Tetragonal Ti2SnSiGe4 from first principles

This crystal was built from SiGe (F-43m) by replacing 25% of the Si by Sn in an ordered pattern, then replacing 66.7% of the Si by Ti in an ordered pattern.

Method
We optimised the atoms and lattice with plane-wave PBE, keeping the symmetry. For comparison we relaxed it with the machine-learned potential PET-OMAD-S.

Computing times, on virtual CPUs of a shared Intel Xeon (Granite Rapids) server
Method | k-points | One run
PBE | 6×6×6 | 91 s on 1 CPU
PET-OMAD-S | n/a | under 1 s on 1 CPU
One run is the wall time to compute the 8-atom cell from scratch, at fixed geometry with those k-points, plus any analysis of its bands, orbitals and charges, which differs between methods.

A machine-learned potential finds that this structure, once disturbed, distorts and gains at least 363 meV per atom. The density of states is a broadened average over interpolated bands, and can be 20% or more from the value at the Fermi level itself.

Properties
Formation energy (eV/atom): PBE gives 0.317, PET-OMAD-S gives 0.325
Volume per atom (Å³): PBE gives 25.77, PET-OMAD-S gives 24.70
Density of states within 0.4 eV of E_F (states/eV per atom): PBE gives 0.44

It has no band gap in PBE, and the states at the Fermi level are mainly Ti d and Ge p.

Stability
At 0 K, PBE finds it unstable against strain. In PBE it is unstable against its elements.

Structure
Tetragonal, P-42m (No. 111), with a = 5.871 Å, c = 5.982 Å
Sn 1a (0, 0, 0)
Ti 2f (0, 1/2, 1/2)
Si 1d (1/2, 1/2, 0)
Ge 4n (0.271, 0.729, 0.252)